Crystal record: SrBeSi (Pnma)

This crystal was derived from SrMgSi (Pnma) by replacing Mg by Be.

Method
Structure relaxed by PBEsol in the program ABINIT. Also run on that structure: TASK (VASP). Relaxed separately: r2SCAN (VASP).

Computing times, on virtual CPUs of a shared Intel Xeon server
Method | k-points | One run
PBEsol (ABINIT) | 4×7×4 | 4.6 min on 16 CPUs
r2SCAN (VASP) | 4×7×4 | not given
TASK (VASP) | 4×7×4 | not given
HSE06 (VASP) | 2×4×2 | not given
HSEsol (VASP) | 2×4×2 | not given
One run is the wall time to compute the 12-atom cell from scratch, at fixed geometry with those k-points, plus any analysis of its bands, orbitals and charges, which differs between methods.

The cell's proportions changed by 32% as it relaxed. TASK is a meta-GGA for band gaps, whose exchange depends strongly on the kinetic energy density, with LDA correlation. The density of states is a broadened average over interpolated bands, and can be 20% or more from the value at the Fermi level itself.

Structure
{"space_group": "Pnma (No. 62)", "abc_angstrom": [7.338, 3.849, 9.244], "angles": [90, 90, 90], "sites": [["Be", "4c", 0.086, 0.25, 0.4857], ["Si", "4c", 0.2895, 0.25, 0.0695], ["Sr", "4c", 0.0028, 0.25, 0.8088]]}

Properties
Method | Formation energy (eV/atom) | Volume per atom (Å³) | Density of states within 0.4 eV of E_F (states/eV per atom)
PBEsol | −0.249 | 21.76 | 0.24
r2SCAN | −0.293 | 22.67 | 0.20
TASK | n/a | n/a | 0.16

It has no band gap in PBEsol, and the states at the Fermi level are mainly Sr d, Be p and Si p. The machine-learned potential MACE-MPA-0 has no result, as it relaxes the crystal to another structure.